Relaxed structures: Ca2Pd3Ga

One point defect at a time was put into Ca2Pd3Ga: Ga vacancy; Pd vacancy; Ga-on-Pd antisite. The perfect cell has 24 atoms. Its lattice was held, and the atoms relaxed.

A neutral Ga vacancy in Ca2Pd3Ga (R-3m), 24-atom cell, relaxed in r2SCAN:
{"group": "R-3m", "cell": {"a": 11.253, "c": 12.306}, "sites": [["Ca", "6c", 0, 0, 0.3741], ["Ca", "18h", 0.0056, 0.5028, 0.6285], ["Ga", "9e", 0, 0.5, 0], ["Pd", "18g", 0, 0.2521, 0.5], ["Pd", "18h", 0.0813, 0.1626, 0.1729]]}

A neutral Ga vacancy in Ca2Pd3Ga (R-3m), 24-atom cell, relaxed in PBEsol:
{"group": "R-3m", "cell": {"a": 11.149, "c": 12.241}, "sites": [["Ca", "6c", 0, 0, 0.3747], ["Ca", "18h", 0.0059, 0.5029, 0.6277], ["Ga", "9e", 0, 0.5, 0], ["Pd", "18g", 0, 0.252, 0.5], ["Pd", "18h", 0.0813, 0.1627, 0.1726]]}

A neutral Pd vacancy in Ca2Pd3Ga (R-3m), 24-atom cell, relaxed in r2SCAN:
{"group": "C2/m", "cell": {"a": 10.465, "b": 11.253, "c": 7.683, "beta": 96.11}, "sites": [["Ca", "4i", 0.1158, 0.5, 0.3634], ["Ca", "4i", 0.1232, 0, 0.3776], ["Ca", "8j", 0.1293, 0.2459, 0.1275], ["Ga", "4h", 0, 0.2504, 0.5], ["Ga", "4i", 0.2492, 0.5, 0.9959], ["Pd", "2a", 0, 0, 0], ["Pd", "4f", 0.25, 0.25, 0.5], ["Pd", "8j", 0.1272, 0.125, 0.752], ["Pd", "8j", 0.1273, 0.3757, 0.752]]}

A neutral Pd vacancy in Ca2Pd3Ga (R-3m), 24-atom cell, relaxed in PBEsol:
{"group": "C2/m", "cell": {"a": 10.394, "b": 11.149, "c": 7.621, "beta": 95.9}, "sites": [["Ca", "4i", 0.1172, 0.5, 0.3656], ["Ca", "4i", 0.1237, 0, 0.3776], ["Ca", "8j", 0.1285, 0.2462, 0.1267], ["Ga", "4h", 0, 0.2502, 0.5], ["Ga", "4i", 0.2485, 0.5, 0.9961], ["Pd", "2a", 0, 0, 0], ["Pd", "4f", 0.25, 0.25, 0.5], ["Pd", "8j", 0.1271, 0.3758, 0.7515], ["Pd", "8j", 0.1271, 0.125, 0.7522]]}

A neutral Ga-on-Pd antisite in Ca2Pd3Ga (R-3m), 24-atom cell, relaxed in r2SCAN:
{"group": "C2/m", "cell": {"a": 10.465, "b": 11.253, "c": 7.683, "beta": 96.11}, "sites": [["Ca", "4i", 0.1185, 0, 0.3695], ["Ca", "4i", 0.1282, 0.5, 0.3841], ["Ca", "8j", 0.1308, 0.2474, 0.1304], ["Ga", "2b", 0, 0.5, 0], ["Ga", "4h", 0, 0.2513, 0.5], ["Ga", "4i", 0.2458, 0, 0.9957], ["Pd", "2a", 0, 0, 0], ["Pd", "4f", 0.25, 0.25, 0.5], ["Pd", "8j", 0.1167, 0.3751, 0.7586], ["Pd", "8j", 0.1235, 0.1253, 0.7476]]}

A neutral Ga-on-Pd antisite in Ca2Pd3Ga (R-3m), 24-atom cell, relaxed in PBEsol:
{"group": "C2/m", "cell": {"a": 10.394, "b": 11.149, "c": 7.621, "beta": 95.9}, "sites": [["Ca", "4i", 0.1196, 0, 0.3708], ["Ca", "4i", 0.1285, 0.5, 0.3841], ["Ca", "8j", 0.13, 0.247, 0.1295], ["Ga", "2b", 0, 0.5, 0], ["Ga", "4h", 0, 0.2513, 0.5], ["Ga", "4i", 0.2454, 0, 0.9963], ["Pd", "2a", 0, 0, 0], ["Pd", "4f", 0.25, 0.25, 0.5], ["Pd", "8j", 0.1172, 0.3751, 0.7584], ["Pd", "8j", 0.1236, 0.1253, 0.7478]]}
